Relaxed structures: LuVS6

Sheets with different numbers of (001) layers were taken from layered LuVS6, stacked as in the bulk. Indices refer to the conventional cell of the ordered crystal (Pm). Each sheet stands free in vacuum, and its atoms and in-plane lattice relaxed.

A sheet of LuVS6 (Pm), 1 layer, relaxed in PBE+D3(BJ) (GPAW):
8
Lattice="3.3485 0 0 0 5.0227 0 0 0 19.1931" pbc="T T F"
S 0 2.774 6.514
S 0 0.717 6.627
Lu 1.674 1.818 8.434
S 1.674 4.33 9.487
S 0 1.819 10.445
V 0 4.328 11.209
S 1.674 0.313 12.694
S 1.674 3.317 12.688

A sheet of LuVS6 (Pm), 2 layers, relaxed in PBE+D3(BJ) (GPAW):
16
Lattice="3.357 0 0 0 5.0049 0 0 0 28.158" pbc="T T F"
S 0 2.772 6.485
S 0 0.716 6.599
Lu 1.679 1.815 8.401
S 1.679 4.318 9.453
S 0 1.81 10.416
V 0 4.314 11.183
S 1.679 3.291 12.626
S 1.679 0.299 12.672
S 0 1.946 15.479
S 0 4.008 15.689
Lu 1.679 2.844 17.425
S 1.679 0.341 18.484
S 0 2.841 19.432
V 0 0.345 20.202
S 1.679 1.352 21.684
S 1.679 4.339 21.685
